Relaxed structures from a DFT study of interstitial P in Al2O3 (R-3c)

They can include metastable forms and reference structures, such as a clean host or a free molecule. Learned potentials proposed many of the starting structures, and made any amorphous part.

A periodic cell (Al32O48P, charge -3), relaxed in r2SCAN:
81
Lattice="-4.7595 -8.2436 0 -9.5189 0 0 -4.7595 -2.7479 -8.6638" pbc="T T T"
Al -14.287 -8.242 -8.366
Al -9.501 -8.229 -8.387
Al -11.893 -4.13 -8.39
Al -7.009 -4.052 -8.177
O -11.236 -10.524 -7.876
O -6.221 -5.757 -7.731
O -15.956 -8.422 -7.583
O -11.148 -8.209 -7.59
O -8.791 -6.753 -7.585
O -10.948 -5.468 -7.566
O -13.547 -4.231 -7.565
O -13.493 -9.568 -7.483
O -8.592 -9.616 -7.533
O -13.532 -6.736 -7.539
O -8.769 -4.195 -7.527
O -11.199 -2.66 -7.536
Al -4.872 -2.713 -6.788
Al -7.163 -6.96 -6.728
Al -11.894 -6.833 -6.717
Al -9.561 -2.714 -6.705
O -6.21 -3.906 -6.451
Al -11.94 -9.536 -6.433
Al -14.335 -5.537 -6.307
Al -9.568 -5.518 -6.263
Al -16.701 -9.659 -6.209
O -15.252 -7.108 -5.515
O -7.969 -5.715 -5.456
O -15.069 -9.769 -5.355
O -10.3 -9.762 -5.434
O -7.915 -8.189 -5.404
O -12.623 -8.127 -5.415
O -10.421 -6.907 -5.414
O -12.486 -5.619 -5.422
O -10.236 -4.018 -5.384
O -12.862 -2.775 -5.38
O -8.14 -2.629 -5.42
Al -7.276 -4.107 -4.988
Al -14.269 -8.282 -4.571
Al -9.529 -8.274 -4.57
Al -11.89 -4.106 -4.501
P -5.39 -4.816 -4.333
Al -11.856 -6.862 -4.098
Al -9.485 -2.732 -4.057
Al -7.11 -6.818 -4.014
Al -4.769 -2.733 -3.926
O -8.846 -6.982 -3.276
O -8.534 -4.134 -3.295
O -6.164 -8.281 -3.229
O -10.968 -8.241 -3.233
O -13.446 -7.052 -3.211
O -11.108 -5.389 -3.246
O -11.043 -2.793 -3.172
O -8.758 -1.265 -3.211
O -4.015 -1.234 -3.229
O -3.55 -3.933 -3.042
O -6.383 -2.706 -3.046
O -6.706 -5.909 -2.495
Al -9.489 -5.481 -2.392
Al -4.667 -5.5 -2.359
Al -2.358 -1.351 -2.33
Al -7.131 -1.318 -2.336
Al -7.097 -4.109 -1.986
Al -14.218 -8.255 -1.921
Al -9.516 -8.213 -1.93
Al -11.819 -4.05 -1.82
O -7.868 -8.282 -1.179
O -10.264 -6.765 -1.074
O -10.205 -4.227 -1.101
O -5.433 -4.207 -1.068
O -12.583 -8.364 -1.043
O -5.202 -6.778 -1.004
O -12.731 -5.454 -1.031
O -7.862 -2.626 -1.034
O -3.057 -2.544 -1.008
O -10.394 -1.334 -1.008
O -5.638 -1.315 -1.002
O -8.188 -5.382 -0.935
Al -7.013 -6.751 -0.702
Al -11.886 -6.867 -0.207
Al -9.503 -2.771 -0.234
Al -4.701 -2.709 -0.229

A periodic cell (Al32O48P, charge -1), relaxed in r2SCAN:
81
Lattice="-4.7595 -8.2436 0 -9.5189 0 0 -4.7595 -2.7479 -8.6638" pbc="T T T"
Al -7.173 -4.103 -8.457
Al -14.257 -8.184 -8.441
Al -9.54 -8.182 -8.441
Al -11.962 -4.031 -8.136
O -8.62 -9.53 -7.717
O -13.784 -4.161 -7.724
O -11.031 -2.441 -7.694
O -13.355 -9.562 -7.586
O -11.183 -8.326 -7.586
O -15.904 -8.188 -7.634
O -13.546 -6.705 -7.557
O -8.798 -6.712 -7.588
O -10.966 -5.523 -7.567
O -6.267 -5.459 -7.602
O -8.804 -4.204 -7.579
O -6.493 -2.597 -7.612
Al -4.875 -2.609 -6.846
Al -11.909 -6.881 -6.69
Al -7.159 -6.749 -6.743
Al -9.477 -2.719 -6.722
Al -16.418 -9.311 -6.371
Al -11.941 -9.594 -6.251
Al -9.502 -5.495 -6.255
O -12.126 -3.933 -6.254
Al -14.274 -5.451 -6.241
O -7.869 -8.026 -5.454
O -14.866 -9.662 -5.442
O -10.339 -9.661 -5.433
O -12.623 -8.177 -5.377
O -15.204 -6.858 -5.411
O -10.437 -6.863 -5.398
O -7.863 -5.582 -5.412
O -5.556 -4.044 -5.38
O -8.026 -2.733 -5.403
P -12.682 -2.624 -5.448
O -12.708 -5.835 -5.257
O -10.045 -4.049 -5.288
Al -9.517 -8.259 -4.589
Al -7.174 -4.123 -4.554
Al -14.259 -8.213 -4.538
Al -11.74 -4.384 -4.549
Al -7.141 -6.859 -4.1
Al -9.488 -2.738 -4.051
Al -11.917 -6.977 -4.037
Al -4.831 -2.861 -4.008
O -6.236 -8.258 -3.281
O -8.787 -6.984 -3.255
O -4.047 -1.273 -3.271
O -10.977 -8.273 -3.205
O -13.565 -7.032 -3.185
O -11.154 -5.461 -3.217
O -6.42 -5.396 -3.228
O -3.857 -4.192 -3.164
O -8.573 -4.128 -3.208
O -6.436 -2.864 -3.196
O -8.782 -1.269 -3.199
O -11.09 -2.903 -3.15
Al -9.505 -5.501 -2.397
Al -4.777 -5.53 -2.381
Al -2.389 -1.392 -2.439
Al -7.146 -1.384 -2.286
Al -14.292 -8.257 -1.901
Al -9.537 -8.236 -1.918
Al -11.917 -4.101 -1.911
Al -7.152 -4.105 -1.897
O -12.638 -8.352 -1.054
O -7.895 -8.335 -1.097
O -5.527 -6.756 -1.097
O -10.241 -6.714 -1.112
O -12.822 -5.474 -1.095
O -8.064 -5.479 -1.073
O -10.242 -4.216 -1.08
O -5.508 -4.226 -1.065
O -3.148 -2.619 -1.085
O -10.504 -1.355 -1.119
O -5.677 -1.358 -1.069
O -7.884 -2.64 -1.048
Al -11.912 -6.846 -0.298
Al -9.551 -2.707 -0.264
Al -7.163 -6.852 -0.245
Al -4.804 -2.714 -0.234

A periodic cell (Al32O48P, charge +1), relaxed in r2SCAN:
81
Lattice="-4.7595 -8.2436 0 -9.5189 0 0 -4.7595 -2.7479 -8.6638" pbc="T T T"
Al -14.274 -8.266 -8.431
Al -9.495 -8.252 -8.366
Al -11.907 -4.131 -8.377
Al -7.114 -4.119 -8.359
O -13.359 -9.603 -7.587
O -15.925 -8.394 -7.586
O -11.139 -8.36 -7.577
O -13.45 -6.83 -7.629
O -8.786 -6.757 -7.58
O -6.177 -5.606 -7.638
O -10.943 -5.502 -7.589
O -11.184 -2.652 -7.552
O -6.404 -2.559 -7.644
O -8.601 -9.636 -7.546
O -13.574 -4.268 -7.515
O -8.763 -4.22 -7.524
Al -7.146 -6.914 -6.772
Al -11.8 -6.904 -6.735
Al -9.544 -2.719 -6.729
Al -4.8 -2.731 -6.733
Al -14.144 -5.771 -6.375
Al -11.905 -9.604 -6.255
Al -9.54 -5.505 -6.259
Al -16.693 -9.645 -6.229
O -6.212 -3.946 -5.829
O -15.23 -7.02 -5.493
O -12.454 -5.667 -5.462
O -10.261 -9.755 -5.362
O -15.08 -9.719 -5.376
O -7.9 -8.169 -5.414
O -12.62 -8.134 -5.401
O -10.394 -6.913 -5.424
O -7.944 -5.671 -5.377
O -10.232 -4.006 -5.385
O -12.855 -2.791 -5.375
O -8.208 -2.601 -5.386
P -5.22 -4.551 -4.689
Al -14.268 -8.257 -4.559
Al -9.522 -8.235 -4.556
Al -7.536 -4.044 -4.648
Al -11.865 -4.14 -4.537
Al -7.158 -6.942 -4.155
Al -11.861 -6.867 -4.094
Al -9.609 -2.654 -4.056
Al -4.769 -2.604 -3.882
O -6.243 -5.318 -3.48
O -10.957 -8.225 -3.224
O -6.215 -8.209 -3.221
O -8.755 -6.965 -3.238
O -13.525 -6.943 -3.25
O -11.123 -5.392 -3.236
O -8.626 -4.079 -3.224
O -11.171 -2.828 -3.195
O -6.489 -2.78 -3.162
O -8.812 -1.216 -3.211
O -3.999 -1.198 -3.182
O -3.701 -4.129 -3.06
Al -9.493 -5.504 -2.403
Al -7.159 -1.3 -2.357
Al -4.628 -5.512 -2.255
Al -2.36 -1.341 -2.335
Al -14.281 -8.223 -1.911
Al -9.497 -8.222 -1.886
Al -7.136 -4.007 -1.875
Al -11.834 -4.11 -1.85
O -7.987 -5.484 -1.157
O -12.634 -8.335 -1.052
O -7.857 -8.339 -1.059
O -10.222 -6.753 -1.064
O -5.466 -6.724 -1.098
O -10.192 -4.248 -1.078
O -5.475 -4.227 -1.093
O -10.427 -1.349 -1.058
O -12.772 -5.501 -1
O -7.886 -2.587 -1.03
O -3.083 -2.614 -1.031
O -5.671 -1.349 -1.049
Al -7.124 -6.853 -0.253
Al -9.53 -2.736 -0.26
Al -11.871 -6.886 -0.201
Al -4.739 -2.729 -0.226

A periodic cell (Al32O48P, charge +3), relaxed in r2SCAN:
81
Lattice="-4.7595 -8.2436 0 -9.5189 0 0 -4.7595 -2.7479 -8.6638" pbc="T T T"
Al -9.56 -8.255 -8.418
Al -11.913 -4.176 -8.415
Al -7.198 -4.154 -8.422
O -15.773 -8.226 -7.684
O -11.093 -2.735 -7.73
O -13.487 -9.554 -7.562
O -11.211 -8.401 -7.551
O -8.831 -6.806 -7.574
O -10.994 -5.539 -7.578
O -6.22 -5.512 -7.566
O -13.586 -4.285 -7.553
O -8.811 -4.298 -7.566
O -6.498 -2.651 -7.575
O -13.591 -6.917 -7.532
O -8.638 -9.665 -7.438
Al -7.202 -6.843 -6.815
Al -11.869 -6.878 -6.738
Al -4.913 -2.856 -6.723
Al -9.588 -2.845 -6.749
Al -14.363 -8.33 -6.486
Al -9.555 -5.528 -6.254
Al -11.91 -9.686 -6.223
Al -14.301 -5.484 -6.237
P -17.025 -9.653 -6.107
O -10.318 -9.783 -5.378
O -12.748 -8.162 -5.432
O -8.062 -8.221 -5.434
O -15.17 -7.025 -5.441
O -10.513 -6.893 -5.4
O -7.869 -5.718 -5.423
O -12.673 -5.627 -5.411
O -5.536 -4.063 -5.396
O -10.297 -4.007 -5.429
O -8.057 -2.83 -5.442
O -12.97 -2.745 -5.4
O -14.713 -9.638 -5.311
Al -7.177 -4.185 -4.577
Al -9.67 -8.277 -4.513
Al -11.919 -4.136 -4.55
Al -14.267 -8.304 -4.175
Al -11.946 -6.854 -4.07
Al -9.505 -2.758 -4.085
Al -7.186 -6.905 -4.048
Al -4.856 -2.785 -4.006
O -8.837 -7.034 -3.288
O -11.217 -5.38 -3.278
O -6.414 -5.439 -3.266
O -8.61 -4.168 -3.302
O -11.204 -2.846 -3.297
O -11.061 -8.265 -3.25
O -6.273 -8.25 -3.184
O -13.554 -6.999 -3.167
O -3.864 -4.145 -3.239
O -6.476 -2.905 -3.224
O -4.083 -1.29 -3.242
O -8.812 -1.318 -3.09
Al -9.553 -5.528 -2.586
Al -4.782 -5.512 -2.374
Al -7.151 -1.411 -2.352
Al -2.427 -1.412 -2.391
Al -9.546 -8.29 -1.913
Al -11.938 -4.15 -1.918
Al -7.154 -4.142 -1.933
Al -14.289 -8.278 -1.725
O -10.274 -6.761 -1.183
O -8.047 -5.547 -1.152
O -10.234 -4.196 -1.191
O -7.92 -8.369 -1.052
O -5.509 -4.281 -1.079
O -3.13 -2.671 -1.076
O -5.703 -1.44 -1.123
O -12.649 -8.389 -1.006
O -5.489 -6.785 -1.009
O -12.815 -5.546 -1.016
O -7.898 -2.7 -1.026
O -10.503 -1.386 -1.033
Al -4.79 -2.781 -0.254
Al -9.566 -2.74 -0.257
Al -11.838 -6.938 -0.207
Al -7.152 -6.893 -0.245
Al -9.523 -5.475 -0.14

A periodic cell (Al32O48P, charge +5), relaxed in r2SCAN:
81
Lattice="-4.7595 -8.2436 0 -9.5189 0 0 -4.7595 -2.7479 -8.6638" pbc="T T T"
Al -9.574 -8.226 -8.415
Al -11.96 -4.185 -8.419
Al -7.187 -4.16 -8.413
O -13.61 -6.943 -7.553
O -8.852 -6.794 -7.555
O -11.005 -5.492 -7.563
O -8.813 -4.289 -7.559
O -6.486 -2.651 -7.552
O -13.537 -9.568 -7.548
O -8.517 -9.643 -7.497
O -15.899 -8.363 -7.53
O -11.233 -8.399 -7.537
O -6.222 -5.541 -7.54
O -13.586 -4.279 -7.544
O -11.246 -2.546 -7.48
Al -11.862 -6.853 -6.758
Al -7.24 -6.835 -6.773
Al -9.529 -2.876 -6.73
Al -4.847 -2.804 -6.729
Al -14.327 -8.266 -6.498
P -16.771 -9.704 -6.311
Al -11.874 -9.682 -6.212
Al -9.561 -5.543 -6.238
Al -14.305 -5.448 -6.215
O -15.198 -9.633 -5.526
O -7.842 -8.353 -5.541
O -12.725 -2.672 -5.502
O -10.251 -9.79 -5.404
O -12.848 -8.253 -5.407
O -15.137 -6.998 -5.416
O -10.506 -6.941 -5.412
O -12.662 -5.664 -5.421
O -7.865 -5.717 -5.397
O -10.271 -4.019 -5.406
O -5.495 -4.003 -5.384
O -8.146 -2.747 -5.406
Al -9.576 -8.314 -4.559
Al -11.91 -4.155 -4.557
Al -7.166 -4.152 -4.563
Al -14.308 -8.235 -4.162
Al -11.919 -6.878 -4.055
Al -7.15 -6.865 -4.01
Al -9.528 -2.845 -4.006
Al -4.849 -2.768 -3.995
O -11.044 -8.298 -3.265
O -8.819 -7.063 -3.33
O -11.202 -5.395 -3.278
O -6.388 -5.41 -3.262
O -8.593 -4.197 -3.277
O -3.847 -4.126 -3.279
O -11.193 -2.858 -3.266
O -6.277 -8.235 -3.161
O -6.48 -2.885 -3.225
O -8.871 -1.329 -3.175
O -4.067 -1.299 -3.244
O -13.533 -6.996 -3.14
Al -9.543 -5.564 -2.596
Al -4.767 -5.484 -2.381
Al -7.183 -1.411 -2.379
Al -2.43 -1.412 -2.376
Al -9.548 -8.314 -1.931
Al -11.926 -4.121 -1.932
Al -7.155 -4.146 -1.919
Al -14.325 -8.274 -1.72
O -10.303 -6.797 -1.166
O -8.049 -5.584 -1.168
O -5.517 -4.258 -1.071
O -10.262 -4.248 -1.133
O -3.141 -2.664 -1.068
O -12.664 -8.409 -1.015
O -7.926 -8.372 -1.045
O -5.472 -6.773 -0.983
O -12.831 -5.49 -1.048
O -7.923 -2.699 -1.039
O -10.504 -1.397 -1.024
O -5.74 -1.375 -1.037
Al -11.934 -6.897 -0.363
Al -7.137 -6.911 -0.247
Al -9.584 -2.768 -0.249
Al -4.797 -2.763 -0.248
Al -9.504 -5.54 -0.145

A periodic cell (Al32O48P, charge -2, atomic moments summing to 0.6 μB), relaxed in r2SCAN:
81
Lattice="-4.7595 -8.2436 0 -9.5189 0 0 -4.7595 -2.7479 -8.6638" pbc="T T T"
Al -14.279 -8.265 -8.423
Al -9.489 -8.248 -8.42
Al -11.891 -4.136 -8.39
Al -6.999 -4.076 -8.126
O -11.133 -10.588 -7.807
O -6.159 -5.728 -7.681
O -13.393 -9.6 -7.565
O -15.93 -8.408 -7.581
O -11.144 -8.27 -7.604
O -13.466 -6.814 -7.598
O -8.775 -6.762 -7.574
O -10.938 -5.484 -7.568
O -13.544 -4.27 -7.564
O -11.177 -2.656 -7.557
O -8.588 -9.632 -7.539
O -8.766 -4.207 -7.517
Al -11.827 -6.881 -6.727
Al -7.146 -6.939 -6.717
Al -4.828 -2.784 -6.698
Al -9.548 -2.711 -6.713
Al -14.194 -5.715 -6.369
Al -11.89 -9.594 -6.334
Al -9.545 -5.511 -6.254
O -6.344 -3.831 -6.336
Al -16.683 -9.633 -6.229
O -15.227 -7.084 -5.478
O -15.059 -9.741 -5.378
O -10.265 -9.735 -5.387
O -7.892 -8.169 -5.39
O -12.611 -8.146 -5.407
O -10.402 -6.911 -5.415
O -12.468 -5.667 -5.444
O -7.95 -5.706 -5.404
O -10.246 -4.015 -5.386
O -12.788 -2.732 -5.382
O -8.188 -2.594 -5.381
Al -7.378 -4.074 -4.828
P -5.315 -4.583 -4.704
Al -9.511 -8.245 -4.552
Al -14.264 -8.284 -4.549
Al -11.909 -4.113 -4.528
Al -11.868 -6.871 -4.093
Al -9.554 -2.703 -4.054
Al -7.128 -6.872 -4.031
Al -4.766 -2.653 -3.929
O -8.579 -4.103 -3.295
O -6.195 -8.269 -3.207
O -10.974 -8.235 -3.223
O -13.506 -6.994 -3.242
O -8.824 -6.978 -3.247
O -11.136 -5.386 -3.246
O -11.118 -2.813 -3.172
O -8.792 -1.245 -3.199
O -4.009 -1.215 -3.191
O -6.411 -2.742 -3.085
O -3.664 -4.008 -3.048
O -6.561 -5.66 -2.83
Al -9.497 -5.481 -2.416
Al -4.747 -5.481 -2.415
Al -7.149 -1.326 -2.344
Al -2.364 -1.348 -2.282
Al -7.104 -4.106 -1.959
Al -14.267 -8.222 -1.899
Al -9.51 -8.216 -1.899
Al -11.855 -4.087 -1.834
O -12.613 -8.355 -1.051
O -7.869 -8.285 -1.113
O -10.259 -6.757 -1.07
O -5.361 -6.734 -1.054
O -10.205 -4.241 -1.105
O -5.447 -4.197 -1.064
O -12.764 -5.489 -1.034
O -8.122 -5.442 -1.039
O -7.865 -2.634 -1.046
O -3.059 -2.582 -0.998
O -10.409 -1.343 -1.011
O -5.654 -1.329 -1.013
Al -7.104 -6.793 -0.38
Al -9.507 -2.76 -0.267
Al -11.895 -6.877 -0.204
Al -4.705 -2.718 -0.222

A periodic cell (Al32O48P, atomic moments summing to 0.7 μB), relaxed in r2SCAN:
81
Lattice="-4.7595 -8.2436 0 -9.5189 0 0 -4.7595 -2.7479 -8.6638" pbc="T T T"
Al -14.244 -8.208 -8.453
Al -9.516 -8.224 -8.418
Al -7.157 -4.099 -8.435
Al -11.928 -4.071 -8.329
O -15.906 -8.193 -7.664
O -13.679 -4.231 -7.719
O -11.086 -2.507 -7.664
O -13.34 -9.592 -7.602
O -8.576 -9.595 -7.617
O -11.164 -8.341 -7.594
O -13.542 -6.744 -7.583
O -8.809 -6.717 -7.594
O -6.238 -5.454 -7.601
O -8.801 -4.215 -7.588
O -6.434 -2.618 -7.592
O -11.003 -5.468 -7.535
Al -7.156 -6.738 -6.752
Al -4.805 -2.736 -6.788
Al -11.902 -6.896 -6.721
Al -9.489 -2.73 -6.746
Al -16.452 -9.311 -6.434
Al -11.91 -9.621 -6.262
Al -14.255 -5.48 -6.26
Al -9.516 -5.49 -6.255
O -12.464 -3.625 -5.996
O -14.873 -9.668 -5.489
O -7.877 -7.967 -5.469
O -10.293 -9.687 -5.427
O -12.614 -8.193 -5.395
O -10.436 -6.868 -5.411
O -15.195 -6.85 -5.422
O -7.858 -5.55 -5.433
O -5.479 -3.997 -5.4
O -8.036 -2.753 -5.418
O -12.665 -5.824 -5.341
O -10.155 -4.041 -5.348
P -12.63 -2.329 -5.062
Al -14.266 -8.228 -4.569
Al -9.521 -8.226 -4.582
Al -7.151 -4.119 -4.576
Al -11.798 -4.434 -4.546
Al -11.918 -6.991 -4.069
Al -7.139 -6.847 -4.108
Al -9.492 -2.754 -4.089
Al -4.863 -2.819 -3.918
O -6.244 -8.259 -3.283
O -8.786 -6.969 -3.26
O -10.987 -8.272 -3.215
O -13.565 -7.028 -3.219
O -11.166 -5.476 -3.219
O -6.407 -5.38 -3.249
O -3.838 -4.21 -3.202
O -8.586 -4.132 -3.239
O -11.116 -2.901 -3.185
O -6.465 -2.865 -3.202
O -8.798 -1.275 -3.23
O -4.08 -1.21 -3.156
Al -9.505 -5.501 -2.414
Al -4.775 -5.54 -2.384
Al -2.386 -1.369 -2.382
Al -7.167 -1.377 -2.341
Al -14.299 -8.259 -1.929
Al -9.534 -8.228 -1.897
Al -11.915 -4.122 -1.902
Al -7.155 -4.118 -1.906
O -12.644 -8.354 -1.082
O -7.877 -8.336 -1.069
O -5.501 -6.764 -1.089
O -10.241 -6.729 -1.102
O -12.83 -5.497 -1.078
O -8.057 -5.491 -1.087
O -10.239 -4.226 -1.106
O -5.501 -4.229 -1.073
O -7.878 -2.641 -1.072
O -3.136 -2.633 -1.085
O -10.48 -1.365 -1.112
O -5.705 -1.361 -1.05
Al -11.902 -6.869 -0.313
Al -9.541 -2.735 -0.273
Al -7.14 -6.857 -0.24
Al -4.79 -2.729 -0.229

A periodic cell (Al32O48P, charge +2, atomic moments summing to 0.7 μB), relaxed in r2SCAN:
81
Lattice="-4.7595 -8.2436 0 -9.5189 0 0 -4.7595 -2.7479 -8.6638" pbc="T T T"
Al -14.273 -8.267 -8.44
Al -11.899 -4.125 -8.394
Al -7.129 -4.118 -8.387
Al -9.496 -8.249 -8.328
O -13.448 -6.824 -7.657
O -13.356 -9.602 -7.591
O -15.918 -8.38 -7.579
O -11.142 -8.374 -7.562
O -8.785 -6.75 -7.572
O -6.176 -5.57 -7.627
O -10.945 -5.499 -7.598
O -6.412 -2.604 -7.596
O -8.593 -9.633 -7.536
O -13.572 -4.262 -7.531
O -8.767 -4.221 -7.535
O -11.19 -2.65 -7.545
Al -7.145 -6.9 -6.778
Al -4.787 -2.731 -6.751
Al -11.806 -6.898 -6.747
Al -9.537 -2.719 -6.741
Al -14.142 -5.734 -6.451
Al -11.911 -9.596 -6.254
Al -9.536 -5.496 -6.266
Al -16.69 -9.639 -6.231
O -6.053 -3.994 -5.665
O -15.221 -6.963 -5.491
O -12.476 -5.643 -5.489
O -10.26 -9.755 -5.365
O -15.077 -9.713 -5.378
O -7.899 -8.161 -5.414
O -12.628 -8.121 -5.405
O -10.409 -6.894 -5.427
O -7.928 -5.649 -5.377
O -10.227 -3.997 -5.392
O -12.911 -2.813 -5.351
O -8.182 -2.617 -5.402
Al -14.271 -8.247 -4.566
Al -9.536 -8.218 -4.561
Al -11.847 -4.139 -4.56
Al -7.523 -4.035 -4.634
P -5.178 -4.748 -4.545
Al -7.189 -6.957 -4.15
Al -11.873 -6.865 -4.1
Al -9.609 -2.652 -4.062
Al -4.748 -2.563 -3.927
O -6.261 -5.352 -3.419
O -10.964 -8.226 -3.237
O -6.21 -8.202 -3.232
O -8.774 -6.955 -3.243
O -13.533 -6.922 -3.244
O -11.158 -5.374 -3.243
O -8.625 -4.076 -3.223
O -11.194 -2.833 -3.216
O -6.45 -2.83 -3.21
O -8.804 -1.216 -3.224
O -3.994 -1.177 -3.191
O -3.786 -4.1 -3.071
Al -9.509 -5.496 -2.406
Al -7.146 -1.315 -2.377
Al -2.361 -1.333 -2.35
Al -4.628 -5.536 -2.178
Al -14.272 -8.234 -1.91
Al -9.5 -8.216 -1.887
Al -11.845 -4.099 -1.859
Al -7.14 -4.024 -1.86
O -7.993 -5.491 -1.153
O -12.627 -8.334 -1.056
O -7.853 -8.34 -1.06
O -10.23 -6.748 -1.071
O -5.459 -6.749 -1.062
O -10.205 -4.241 -1.089
O -5.483 -4.242 -1.072
O -7.878 -2.583 -1.06
O -10.432 -1.353 -1.076
O -5.671 -1.357 -1.068
O -12.767 -5.487 -0.991
O -3.088 -2.616 -1.042
Al -9.53 -2.733 -0.3
Al -11.867 -6.883 -0.201
Al -7.128 -6.861 -0.24
Al -4.743 -2.73 -0.23

A periodic cell (Al32O48P, charge +4, atomic moments summing to 0.8 μB), relaxed in r2SCAN:
81
Lattice="-4.7595 -8.2436 0 -9.5189 0 0 -4.7595 -2.7479 -8.6638" pbc="T T T"
Al -9.575 -8.229 -8.43
Al -11.932 -4.171 -8.406
Al -7.202 -4.154 -8.424
O -15.798 -8.251 -7.656
O -13.509 -9.559 -7.558
O -8.833 -6.805 -7.563
O -10.997 -5.523 -7.569
O -6.218 -5.509 -7.559
O -8.819 -4.286 -7.561
O -11.196 -2.659 -7.596
O -6.505 -2.65 -7.569
O -8.604 -9.666 -7.456
O -11.218 -8.401 -7.547
O -13.596 -6.926 -7.535
O -13.588 -4.281 -7.545
Al -7.198 -6.836 -6.813
Al -11.868 -6.871 -6.744
Al -4.922 -2.859 -6.731
Al -9.571 -2.849 -6.73
Al -14.354 -8.31 -6.488
P -17.006 -9.696 -6.221
Al -11.898 -9.681 -6.221
Al -14.296 -5.482 -6.229
Al -9.554 -5.537 -6.247
O -7.958 -8.318 -5.479
O -10.283 -9.798 -5.393
O -14.901 -9.637 -5.352
O -12.788 -8.204 -5.422
O -15.16 -7.012 -5.429
O -10.505 -6.923 -5.408
O -7.862 -5.731 -5.416
O -12.662 -5.644 -5.413
O -10.283 -4.019 -5.416
O -5.509 -4.041 -5.387
O -8.091 -2.793 -5.426
O -12.843 -2.711 -5.449
Al -7.177 -4.171 -4.571
Al -9.631 -8.298 -4.528
Al -11.899 -4.162 -4.541
Al -14.291 -8.295 -4.177
Al -11.939 -6.873 -4.064
Al -9.521 -2.777 -4.062
Al -7.157 -6.884 -4.028
Al -4.856 -2.782 -3.994
O -11.048 -8.281 -3.256
O -8.823 -7.049 -3.314
O -11.209 -5.397 -3.274
O -6.402 -5.42 -3.263
O -8.605 -4.173 -3.298
O -3.852 -4.137 -3.261
O -11.201 -2.857 -3.279
O -6.274 -8.241 -3.169
O -13.552 -7.003 -3.161
O -6.476 -2.894 -3.22
O -4.076 -1.299 -3.244
O -8.829 -1.321 -3.119
Al -9.542 -5.541 -2.593
Al -4.773 -5.501 -2.382
Al -7.163 -1.408 -2.356
Al -2.424 -1.412 -2.385
Al -9.543 -8.301 -1.923
Al -11.93 -4.136 -1.92
Al -7.157 -4.136 -1.926
Al -14.301 -8.271 -1.727
O -10.275 -6.778 -1.18
O -8.05 -5.557 -1.161
O -10.24 -4.208 -1.178
O -7.922 -8.37 -1.053
O -5.509 -4.265 -1.079
O -3.137 -2.667 -1.072
O -5.72 -1.401 -1.074
O -12.652 -8.386 -1.006
O -5.483 -6.776 -0.997
O -12.821 -5.526 -1.028
O -7.905 -2.691 -1.027
O -10.503 -1.385 -1.03
Al -11.857 -6.91 -0.276
Al -7.151 -6.897 -0.25
Al -9.573 -2.746 -0.258
Al -4.795 -2.767 -0.248
Al -9.521 -5.488 -0.144

A periodic cell (Al32O48P, charge +3), relaxed in r2SCAN:
81
Lattice="-4.7595 -8.2436 0 -9.5189 0 0 -4.7595 -2.7479 -8.6638" pbc="T T T"
Al -14.269 -8.22 -8.411
Al -9.511 -8.243 -8.409
Al -7.149 -4.108 -8.411
Al -11.896 -4.105 -7.934
O -13.357 -9.611 -7.593
O -15.921 -8.333 -7.563
O -11.173 -8.335 -7.594
O -8.784 -6.751 -7.564
O -6.223 -5.482 -7.563
O -6.401 -2.62 -7.595
O -8.615 -9.615 -7.533
O -13.529 -6.754 -7.537
O -10.941 -5.501 -7.512
O -13.582 -4.239 -7.511
O -8.787 -4.196 -7.535
O -11.167 -2.58 -7.512
Al -11.868 -6.875 -6.707
Al -7.137 -6.856 -6.733
Al -9.514 -2.7 -6.706
Al -4.79 -2.749 -6.706
Al -11.897 -9.604 -6.462
Al -16.672 -9.582 -6.213
Al -14.288 -5.506 -6.213
Al -9.49 -5.478 -6.215
O -15.019 -9.725 -5.424
O -7.867 -8.111 -5.402
O -15.203 -6.862 -5.401
O -10.439 -6.838 -5.425
O -12.617 -5.611 -5.394
O -7.858 -5.598 -5.401
O -10.237 -3.982 -5.395
O -5.471 -4.005 -5.423
O -12.837 -2.735 -5.395
O -10.375 -9.685 -5.315
O -12.588 -8.247 -5.315
O -7.969 -2.639 -5.318
Al -14.353 -8.234 -4.581
Al -9.48 -8.161 -4.583
Al -7.098 -4.173 -4.583
Al -11.896 -4.108 -4.524
Al -7.136 -6.857 -4.075
Al -11.886 -6.759 -4.062
Al -9.604 -2.773 -4.061
Al -4.679 -2.791 -4.061
Al -7.135 -1.359 -3.956
O -10.914 -8.118 -3.341
O -6.341 -2.955 -3.338
O -8.915 -1.252 -3.338
O -6.255 -8.229 -3.235
O -13.526 -7.002 -3.224
O -8.767 -6.933 -3.238
O -6.389 -5.405 -3.237
O -11.145 -5.333 -3.225
O -8.575 -4.076 -3.227
O -3.815 -4.148 -3.225
O -11.21 -2.844 -3.225
O -4.068 -1.249 -3.224
Al -9.508 -5.454 -2.392
Al -4.737 -5.506 -2.391
Al -2.407 -1.368 -2.391
Al -14.349 -8.231 -1.963
Al -9.481 -8.167 -1.964
Al -7.1 -4.174 -1.964
Al -11.896 -4.107 -1.884
P -7.137 -1.364 -1.718
O -7.877 -8.351 -1.081
O -10.262 -6.755 -1.075
O -5.475 -6.751 -1.081
O -12.816 -5.5 -1.056
O -8.061 -5.47 -1.082
O -10.231 -4.212 -1.056
O -5.486 -4.206 -1.074
O -3.126 -2.618 -1.056
O -10.424 -1.368 -1.073
O -7.806 -2.627 -0.952
O -12.657 -8.4 -0.944
O -5.708 -1.309 -0.948
Al -7.138 -6.857 -0.326
Al -11.871 -6.8 -0.172
Al -4.723 -2.785 -0.173
Al -9.578 -2.742 -0.172
